Relaxed structures: HfGeO4

One point defect at a time was put into strained HfGeO4: O vacancy (next to 1 Ge and 2 Hf); Hf vacancy; Ge-on-Hf antisite. The perfect cell has 24 atoms. Its lattice was held, and the atoms relaxed.

HfGeO4 (Cmmm), under -0.8% of biaxial strain in the (010) plane (on the ordered crystal's own axes), relaxed in PBEsol (GPAW):
{"group": "Cmmm", "cell": {"a": 6.447, "b": 6.667, "c": 3.019}, "sites": [["Ge", "2c", 0, 0.5, 0.5], ["Hf", "2a", 0, 0, 0], ["O", "4h", 0.2106, 0, 0.5], ["O", "4i", 0, 0.3152, 0]]}

A neutral O vacancy (next to 1 Ge and 2 Hf) in HfGeO4 (Cmmm), under -0.8% of biaxial strain in the (010) plane (on the ordered crystal's own axes), 24-atom cell, relaxed in PBEsol (GPAW):
{"group": "Imm2", "cell": {"a": 6.667, "b": 12.076, "c": 6.447}, "sites": [["Ge", "2a", 0, 0, 0.4932], ["Ge", "2b", 0, 0.5, 0.5767], ["Ge", "4d", 0, 0.2514, 0.4976], ["Hf", "4d", 0, 0.1246, 0.9923], ["Hf", "4d", 0, 0.374, 0.0071], ["O", "2a", 0, 0, 0.2039], ["O", "2a", 0, 0, 0.7825], ["O", "2b", 0, 0.5, 0.1968], ["O", "4d", 0, 0.2505, 0.7858], ["O", "4d", 0, 0.2512, 0.2067], ["O", "8e", 0.1858, 0.1238, 0.4908], ["O", "8e", 0.1864, 0.3725, 0.5036]]}

A neutral Hf vacancy in HfGeO4 (Cmmm), under -0.8% of biaxial strain in the (010) plane (on the ordered crystal's own axes), 24-atom cell, spin-polarized, relaxed in PBEsol (GPAW):
{"group": "Immm", "cell": {"a": 6.447, "b": 6.667, "c": 12.076}, "sites": [["Ge", "4j", 0, 0.5, 0.1318], ["Ge", "4j", 0, 0.5, 0.379], ["Hf", "2c", 0, 0, 0.5], ["Hf", "4i", 0, 0, 0.232], ["O", "4g", 0, 0.3353, 0], ["O", "4h", 0, 0.3118, 0.5], ["O", "8l", 0, 0.3133, 0.2504], ["O", "8m", 0.2085, 0, 0.371], ["O", "8m", 0.2225, 0, 0.1221]]}

A neutral Ge-on-Hf antisite in HfGeO4 (Cmmm), under -0.8% of biaxial strain in the (010) plane (on the ordered crystal's own axes), 24-atom cell, relaxed in PBEsol (GPAW):
{"group": "Immm", "cell": {"a": 6.447, "b": 6.667, "c": 12.076}, "sites": [["Ge", "2a", 0, 0, 0], ["Ge", "4j", 0, 0.5, 0.125], ["Ge", "4j", 0, 0.5, 0.3787], ["Hf", "2c", 0, 0, 0.5], ["Hf", "4i", 0, 0, 0.2459], ["O", "4g", 0, 0.3091, 0], ["O", "4h", 0, 0.3137, 0.5], ["O", "8l", 0, 0.3171, 0.2539], ["O", "8m", 0.1997, 0, 0.1147], ["O", "8m", 0.2099, 0, 0.3729]]}
